Relaxed structures: Ga3Al2Sb5

In Ga3Al2Sb5, a fraction x of the Ga atoms was replaced by In. Every composition used one cell of 20 atoms with 6 of these sites, and the atoms and the lattice relaxed.

In3Al2Sb5 (Cm), relaxed in PBEsol (VASP):
{"group": "Cm", "cell": {"a": 7.794, "b": 4.526, "c": 18.556, "beta": 97.89}, "sites": [["Al", "2a", 0.1987, 0, 0.5944], ["Al", "2a", 0.3017, 0.5, 0.4048], ["In", "2a", 0.0001, 0, 0.0003], ["In", "2a", 0.0983, 0.5, 0.7934], ["In", "2a", 0.4022, 0, 0.2075], ["Sb", "2a", 0.0504, 0, 0.1531], ["Sb", "2a", 0.1484, 0.5, 0.9461], ["Sb", "2a", 0.2465, 0, 0.7391], ["Sb", "2a", 0.3504, 0.5, 0.5503], ["Sb", "2a", 0.4534, 0, 0.3611]]}
